Relaxed structures: Ca2Al3Ga5

Biaxial strain was applied to Ca2Al3Ga5 in the (010) plane. Positive strain is tensile. Indices refer to the conventional cell of the ordered crystal (Amm2). On the tetragonal axes of the simpler crystal in which Ga and Al aren't told apart, (010) is of the type {110}. The atoms and the rest of the lattice relaxed, so that the only stress is the imposed one.

Ca2Al3Ga5 (Amm2), +1% biaxial strain in the (010) plane, relaxed in r2SCAN (our DFT code):
{"group": "Amm2", "cell": {"a": 6.234, "b": 6.124, "c": 10.838}, "sites": [["Al", "2a", 0, 0, 0.3829], ["Al", "2a", 0, 0, 0.6202], ["Al", "2b", 0.5, 0, 0.8805], ["Ca", "2a", 0, 0, 0.0037], ["Ca", "2b", 0.5, 0, 0.504], ["Ga", "2b", 0.5, 0, 0.1114], ["Ga", "8f", 0.2536, 0.2452, 0.2493]]}

Ca2Al3Ga5 (Amm2), +1% biaxial strain in the (010) plane, relaxed in PBEsol (our DFT code):
{"group": "Amm2", "cell": {"a": 6.201, "b": 6.091, "c": 10.807}, "sites": [["Al", "2a", 0, 0, 0.3798], ["Al", "2a", 0, 0, 0.6164], ["Al", "2b", 0.5, 0, 0.119], ["Ca", "2a", 0, 0, 0.9967], ["Ca", "2b", 0.5, 0, 0.4962], ["Ga", "2b", 0.5, 0, 0.8888], ["Ga", "8f", 0.2537, 0.2449, 0.7508]]}

Ca2Al3Ga5 (Amm2), +1% biaxial strain in the (010) plane, relaxed in optPBE-vdW (VASP):
{"group": "Amm2", "cell": {"a": 6.326, "b": 6.211, "c": 10.914}, "sites": [["Al", "2a", 0, 0, 0.3835], ["Al", "2a", 0, 0, 0.6191], ["Al", "2b", 0.5, 0, 0.8804], ["Ca", "2a", 0, 0, 0.0036], ["Ca", "2b", 0.5, 0, 0.5035], ["Ga", "2b", 0.5, 0, 0.1111], ["Ga", "8f", 0.252, 0.2465, 0.2497]]}

Ca2Al3Ga5 (Amm2), +2% biaxial strain in the (010) plane, relaxed in r2SCAN (our DFT code):
{"group": "Amm2", "cell": {"a": 6.296, "b": 6.083, "c": 10.946}, "sites": [["Al", "2a", 0, 0, 0.3825], ["Al", "2a", 0, 0, 0.6197], ["Al", "2b", 0.5, 0, 0.8808], ["Ca", "2a", 0, 0, 0.0043], ["Ca", "2b", 0.5, 0, 0.5043], ["Ga", "2b", 0.5, 0, 0.1116], ["Ga", "8f", 0.2536, 0.2458, 0.2492]]}

Ca2Al3Ga5 (Amm2), +2% biaxial strain in the (010) plane, relaxed in PBEsol (our DFT code):
{"group": "Amm2", "cell": {"a": 6.262, "b": 6.051, "c": 10.914}, "sites": [["Al", "2a", 0, 0, 0.3832], ["Al", "2a", 0, 0, 0.6196], ["Al", "2b", 0.5, 0, 0.8813], ["Ca", "2a", 0, 0, 0.0039], ["Ca", "2b", 0.5, 0, 0.5041], ["Ga", "2b", 0.5, 0, 0.1114], ["Ga", "8f", 0.2538, 0.2456, 0.2491]]}

Ca2Al3Ga5 (Amm2), +2% biaxial strain in the (010) plane, relaxed in optPBE-vdW (VASP):
{"group": "Amm2", "cell": {"a": 6.389, "b": 6.172, "c": 11.022}, "sites": [["Al", "2a", 0, 0, 0.3834], ["Al", "2a", 0, 0, 0.6186], ["Al", "2b", 0.5, 0, 0.8806], ["Ca", "2a", 0, 0, 0.004], ["Ca", "2b", 0.5, 0, 0.5038], ["Ga", "2b", 0.5, 0, 0.1111], ["Ga", "8f", 0.2519, 0.2468, 0.2496]]}

Ca2Al3Ga5 (Amm2), +3% biaxial strain in the (010) plane, relaxed in r2SCAN (our DFT code):
{"group": "Amm2", "cell": {"a": 6.357, "b": 6.04, "c": 11.053}, "sites": [["Al", "2a", 0, 0, 0.3821], ["Al", "2a", 0, 0, 0.6194], ["Al", "2b", 0.5, 0, 0.8809], ["Ca", "2a", 0, 0, 0.0049], ["Ca", "2b", 0.5, 0, 0.5048], ["Ga", "2b", 0.5, 0, 0.1116], ["Ga", "8f", 0.2536, 0.2462, 0.2491]]}

Ca2Al3Ga5 (Amm2), +3% biaxial strain in the (010) plane, relaxed in PBEsol (our DFT code):
{"group": "Amm2", "cell": {"a": 6.324, "b": 6.009, "c": 11.021}, "sites": [["Al", "2a", 0, 0, 0.3828], ["Al", "2a", 0, 0, 0.6191], ["Al", "2b", 0.5, 0, 0.8815], ["Ca", "2a", 0, 0, 0.0045], ["Ca", "2b", 0.5, 0, 0.5045], ["Ga", "2b", 0.5, 0, 0.1115], ["Ga", "8f", 0.2538, 0.2461, 0.249]]}

Ca2Al3Ga5 (Amm2), +3% biaxial strain in the (010) plane, relaxed in optPBE-vdW (VASP):
{"group": "Amm2", "cell": {"a": 6.451, "b": 6.133, "c": 11.13}, "sites": [["Al", "2a", 0, 0, 0.3833], ["Al", "2a", 0, 0, 0.6182], ["Al", "2b", 0.5, 0, 0.8806], ["Ca", "2a", 0, 0, 0.0044], ["Ca", "2b", 0.5, 0, 0.5043], ["Ga", "2b", 0.5, 0, 0.111], ["Ga", "8f", 0.2517, 0.2471, 0.2495]]}

Ca2Al3Ga5 (Amm2), +3% biaxial strain in the (010) plane, other dimensions held, relaxed in r2SCAN (our DFT code):
{"group": "Amm2", "cell": {"a": 6.357, "b": 6.171, "c": 11.053}, "sites": [["Al", "2a", 0, 0, 0.382], ["Al", "2a", 0, 0, 0.6199], ["Al", "2b", 0.5, 0, 0.8802], ["Ca", "2a", 0, 0, 0.0048], ["Ca", "2b", 0.5, 0, 0.5048], ["Ga", "2b", 0.5, 0, 0.1118], ["Ga", "8f", 0.2534, 0.2458, 0.2491]]}

Ca2Al3Ga5 (Amm2), +3% biaxial strain in the (010) plane, other dimensions held, relaxed in PBEsol (our DFT code):
{"group": "Amm2", "cell": {"a": 6.324, "b": 6.136, "c": 11.021}, "sites": [["Al", "2a", 0, 0, 0.3827], ["Al", "2a", 0, 0, 0.6198], ["Al", "2b", 0.5, 0, 0.8808], ["Ca", "2a", 0, 0, 0.0043], ["Ca", "2b", 0.5, 0, 0.5044], ["Ga", "2b", 0.5, 0, 0.1116], ["Ga", "8f", 0.2536, 0.2456, 0.2491]]}

Ca2Al3Ga5 (Amm2), +3% biaxial strain in the (010) plane, other dimensions held, relaxed in optPBE-vdW (VASP):
{"group": "Amm2", "cell": {"a": 6.451, "b": 6.256, "c": 11.13}, "sites": [["Al", "2a", 0, 0, 0.3831], ["Al", "2a", 0, 0, 0.6186], ["Al", "2b", 0.5, 0, 0.8801], ["Ca", "2a", 0, 0, 0.0044], ["Ca", "2b", 0.5, 0, 0.5042], ["Ga", "2b", 0.5, 0, 0.1112], ["Ga", "8f", 0.2516, 0.2469, 0.2496]]}
